Relaxed structures: ZrN

In ZrN, one N atom in 16 was replaced by C, O or F. All runs used one cell of 32 atoms, in which the atoms and the lattice relaxed.

C substituting for N in ZrN (Fm-3m), 1 in 16, relaxed in r2SCAN (VASP):
{"group": "Im-3m", "cell": {"a": 9.191}, "sites": [["C", "2a", 0, 0, 0], ["N", "6b", 0, 0, 0.5], ["N", "24h", 0, 0.2507, 0.2507], ["Zr", "8c", 0.25, 0.25, 0.25], ["Zr", "12d", 0, 0.25, 0.5], ["Zr", "12e", 0, 0, 0.2481]]}

O substituting for N in ZrN (Fm-3m), 1 in 16, relaxed in r2SCAN (VASP):
{"group": "Im-3m", "cell": {"a": 9.181}, "sites": [["N", "6b", 0, 0, 0.5], ["N", "24h", 0, 0.2482, 0.2482], ["O", "2a", 0, 0, 0], ["Zr", "8c", 0.25, 0.25, 0.25], ["Zr", "12d", 0, 0.25, 0.5], ["Zr", "12e", 0, 0, 0.2603]]}

F substituting for N in ZrN (Fm-3m), 1 in 16, relaxed in r2SCAN (VASP):
{"group": "Im-3m", "cell": {"a": 9.213}, "sites": [["F", "2a", 0, 0, 0], ["N", "6b", 0, 0, 0.5], ["N", "24h", 0, 0.2466, 0.2466], ["Zr", "8c", 0.25, 0.25, 0.25], ["Zr", "12d", 0, 0.25, 0.5], ["Zr", "12e", 0, 0, 0.2703]]}
